Relaxed structures: Cs3AuTe

Hydrostatic pressure was applied to Cs3AuTe. The atoms and the lattice relaxed at each pressure.

Cs3AuTe (P63/mmc), unstable to distortion according to a learned potential, relaxed in PBEsol (GPAW):
{"group": "P6_3/mmc", "cell": {"a": 8.475, "c": 9.737}, "sites": [["Au", "2d", "1/3", "2/3", 0.75], ["Cs", "6h", 0.1737, 0.3473, 0.25], ["Te", "2a", 0, 0, 0]]}

Cs3AuTe (P63/mmc), unstable to distortion according to a learned potential, relaxed in r2SCAN+D3(BJ) (GPAW):
{"group": "P6_3/mmc", "cell": {"a": 8.453, "c": 9.864}, "sites": [["Au", "2d", "1/3", "2/3", 0.75], ["Cs", "6h", 0.1757, 0.3514, 0.25], ["Te", "2a", 0, 0, 0]]}

Cs3AuTe (P63/mmc), at 1 GPa, relaxed in PBEsol (GPAW):
{"group": "P6_3/mmc", "cell": {"a": 8.166, "c": 9.213}, "sites": [["Au", "2d", "1/3", "2/3", 0.75], ["Cs", "6h", 0.1803, 0.3606, 0.25], ["Te", "2a", 0, 0, 0]]}

Cs3AuTe (P63/mmc), at 2 GPa, relaxed in PBEsol (GPAW):
{"group": "P6_3/mmc", "cell": {"a": 8.104, "c": 8.616}, "sites": [["Au", "2d", "1/3", "2/3", 0.75], ["Cs", "6h", 0.1847, 0.3693, 0.25], ["Te", "2a", 0, 0, 0]]}

Cs3AuTe (P63/mmc), at 4 GPa, relaxed in PBEsol (GPAW):
{"group": "P6_3/mmc", "cell": {"a": 8.077, "c": 7.697}, "sites": [["Au", "2d", "1/3", "2/3", 0.75], ["Cs", "6h", 0.1903, 0.3806, 0.25], ["Te", "2a", 0, 0, 0]]}

Cs3AuTe (P63/mmc), at 4 GPa, relaxed in r2SCAN+D3(BJ) (GPAW):
{"group": "P6_3/mmc", "cell": {"a": 8.12, "c": 7.899}, "sites": [["Au", "2d", "1/3", "2/3", 0.75], ["Cs", "6h", 0.1899, 0.3798, 0.25], ["Te", "2a", 0, 0, 0]]}
